Crystal record: YTaO2S2 (R-3m)

YTaO2S2 was derived from ErTaO2S2 (R-3m; itself made from CeO2 by substitution) by replacing Er by Y.

How was it computed?
Structure relaxed by PBEsol in the program VASP. Also run on that structure: r2SCAN (VASP). Relaxed separately: the machine-learned potential SevenNet-0.

Computing times, on virtual CPUs of a shared server
Method | k-points | One run
PBEsol (VASP) | 10×10×10 | 1.7 min on 6 CPUs
r2SCAN (VASP) | 10×10×10 | 15 min on 2 CPUs
SevenNet-0 | n/a | under 1 s on 1 CPU
One run is the wall time to compute the 6-atom cell from scratch, at fixed geometry with those k-points, plus any analysis of its bands, orbitals and charges, which differs between methods.

A machine-learned potential finds that this structure, once disturbed, distorts and gains at least 314 meV per atom. The density of states is a broadened average over interpolated bands, and can be 20% or more from the value at the Fermi level itself. The orbitals' densities at the program's own Fermi level add up to more than the PBEsol density of states. Two such values in three are over 10% too low, and some by half. In a related crystal, the density of states at E_F still moved on a denser k-mesh. The formation energy's elemental references include the S8 molecule.

Where are the atoms?
The crystal is trigonal (R-3m). Its primitive cell in JSON:
{"lattice_angstrom": [[2.2129, 3.8328, 0.0], [-2.2129, 3.8328, 0.0], [0.0, -2.5552, 5.2866]], "species": ["O", "O", "S", "S", "Y", "Ta"], "fractional": [[0.1233, 0.1233, 0.3698], [0.8767, 0.8767, 0.6302], [0.3281, 0.3281, 0.9843], [0.6719, 0.6719, 0.0157], [0.5, 0.5, 0.5], [0.0, 0.0, 0.0]]}

What is known of its stability?
At 0 K, SevenNet-0 finds it unstable against strain.

What does the calculation predict?
Method | Formation energy (eV/atom) | Volume per atom (Å³) | Density of states at E_F (states/eV per atom)
PBEsol | −2.047 | 14.95 | 0.11
SevenNet-0 | −1.962 | 16.07 | n/a
r2SCAN | n/a | n/a | 0.04

It has no band gap in PBEsol, and the states at the Fermi level are mainly Ta d and Y d.